Relaxed structures: NbZrSi2O8

In NbZrSi2O8, every Nb atom was replaced by Ti or Ge. Each began in the structure of NbZrSi2O8, and the atoms and the lattice relaxed within its symmetry.

GeZrSi2O8 (I-4m2), held on the lattice of NbZrSi2O8, relaxed in PBEsol (VASP):
{"group": "I-4m2", "cell": {"a": 6.593, "c": 5.924}, "sites": [["Ge", "2a", 0, 0, 0], ["O", "8i", 0, 0.1812, 0.3101], ["O", "8i", 0, 0.3115, 0.934], ["Si", "2b", 0, 0, 0.5], ["Si", "2d", 0, 0.5, 0.75], ["Zr", "2c", 0, 0.5, 0.25]]}
